Relaxed structures: W3ReO12

In W3ReO12 at 5 GPa, every Re atom was replaced by Cr or Te. Each began in the structure of W3ReO12, and the atoms and the lattice relaxed at 5 GPa within its symmetry.

W3ReO12 (Cm), at 5 GPa, relaxed in r2SCAN (VASP):
{"group": "Cm", "cell": {"a": 10.662, "b": 10.673, "c": 3.789, "beta": 90.02}, "sites": [["O", "2a", 0.2414, 0.5, 0.5022], ["O", "2a", 0.2518, 0, 0.4794], ["O", "4b", 0.1237, 0.3732, 0.0058], ["O", "4b", 0.1277, 0.1224, 0.9969], ["O", "4b", 0.3714, 0.3791, 0.0062], ["O", "4b", 0.3784, 0.127, 0.9918], ["O", "4b", 0.4974, 0.2545, 0.5096], ["Re", "2a", 0.2392, 0.5, 0.9899], ["W", "2a", 0.2661, 0, 0.9483], ["W", "4b", 0.002, 0.2362, 0.0299]]}

W3ReO12 (Cm), at 5 GPa, relaxed in MS2 (VASP):
{"group": "Cm", "cell": {"a": 10.667, "b": 10.674, "c": 3.789, "beta": 90.01}, "sites": [["O", "2a", 0.2427, 0.5, 0.5033], ["O", "2a", 0.2512, 0, 0.4773], ["O", "4b", 0.1238, 0.3735, 0.0073], ["O", "4b", 0.1272, 0.1226, 0.9955], ["O", "4b", 0.3714, 0.3788, 0.0074], ["O", "4b", 0.3778, 0.1269, 0.9905], ["O", "4b", 0.4974, 0.254, 0.5095], ["Re", "2a", 0.2411, 0.5, 0.9948], ["W", "2a", 0.2651, 0, 0.9463], ["W", "4b", 0.0024, 0.2377, 0.029]]}

W3ReO12 (Cm), at 5 GPa, relaxed in BLYP (SIESTA):
{"group": "Cm", "cell": {"a": 10.808, "b": 10.813, "c": 3.844, "beta": 90.02}, "sites": [["O", "2a", 0.2443, 0.5, 0.5024], ["O", "2a", 0.2505, 0, 0.4799], ["O", "4b", 0.1246, 0.3745, 0.006], ["O", "4b", 0.1265, 0.1234, 0.9962], ["O", "4b", 0.3717, 0.3784, 0.0063], ["O", "4b", 0.3771, 0.1263, 0.992], ["O", "4b", 0.4977, 0.253, 0.5094], ["Re", "2a", 0.2427, 0.5, 0.9892], ["W", "2a", 0.2629, 0, 0.9479], ["W", "4b", 0.0022, 0.2396, 0.0303]]}

W3CrO12 (Cm), at 5 GPa, relaxed in BLYP (SIESTA):
{"group": "Cm", "cell": {"a": 10.651, "b": 10.68, "c": 3.919, "beta": 90.24}, "sites": [["Cr", "2a", 0.2234, 0.5, 0.0742], ["O", "2a", 0.2439, 0.5, 0.4809], ["O", "2a", 0.2576, 0, 0.5253], ["O", "4b", 0.0026, 0.2451, 0.4858], ["O", "4b", 0.1298, 0.3782, 0.9962], ["O", "4b", 0.1312, 0.1252, 0.0093], ["O", "4b", 0.3705, 0.3828, 0.9794], ["O", "4b", 0.3827, 0.1262, 0.0104], ["W", "2a", 0.2595, 0, 0.0701], ["W", "4b", 0.491, 0.2677, 0.9435]]}

W3TeO12 (Cm), at 5 GPa, relaxed in MS2 (VASP):
{"group": "Cm", "cell": {"a": 10.642, "b": 10.643, "c": 3.812, "beta": 90.03}, "sites": [["O", "2a", 0.2499, 0, 0.4739], ["O", "2a", 0.2536, 0.5, 0.5031], ["O", "4b", 0.0013, 0.2526, 0.5099], ["O", "4b", 0.1247, 0.1274, 0.987], ["O", "4b", 0.1285, 0.3751, 0.0024], ["O", "4b", 0.3751, 0.122, 0.9951], ["O", "4b", 0.3784, 0.3747, 0.0026], ["Te", "2a", 0.2539, 0.5, 0.0024], ["W", "2a", 0.2362, 0, 0.9389], ["W", "4b", 0.4951, 0.2412, 0.0438]]}
